Relaxed structures: RuO2

In RuO2, one O atom in 16 was replaced by N, F or P. All runs used one cell of 24 atoms, in which the atoms and the lattice relaxed.

P substituting for O in RuO2 (P42/mnm), 1 in 16, relaxed in r2SCAN:
{"group": "Imm2", "cell": {"a": 6.347, "b": 12.495, "c": 6.57}, "sites": [["O", "2a", 0, 0, 0.1669], ["O", "2b", 0, 0.5, 0.2013], ["O", "2b", 0, 0.5, 0.8156], ["O", "4d", 0, 0.2517, 0.8031], ["O", "4d", 0, 0.2624, 0.2143], ["O", "8e", 0.1919, 0.3746, 0.513], ["O", "8e", 0.1961, 0.1264, 0.4875], ["P", "2a", 0, 0, 0.7911], ["Ru", "2a", 0, 0, 0.4635], ["Ru", "2b", 0, 0.5, 0.5159], ["Ru", "4d", 0, 0.1322, 0.9959], ["Ru", "4d", 0, 0.2515, 0.5015], ["Ru", "4d", 0, 0.3751, 0.007]]}

P substituting for O in RuO2 (P42/mnm), 1 in 16, relaxed in PBEsol:
{"group": "Imm2", "cell": {"a": 6.327, "b": 12.411, "c": 6.555}, "sites": [["O", "2a", 0, 0, 0.8344], ["O", "2b", 0, 0.5, 0.1835], ["O", "2b", 0, 0.5, 0.7995], ["O", "4d", 0, 0.2525, 0.1978], ["O", "4d", 0, 0.2618, 0.7855], ["O", "8e", 0.1913, 0.3747, 0.4874], ["O", "8e", 0.1956, 0.1263, 0.5117], ["P", "2a", 0, 0, 0.2084], ["Ru", "2a", 0, 0, 0.5375], ["Ru", "2b", 0, 0.5, 0.4851], ["Ru", "4d", 0, 0.1335, 0.0029], ["Ru", "4d", 0, 0.2513, 0.4978], ["Ru", "4d", 0, 0.3747, 0.9935]]}
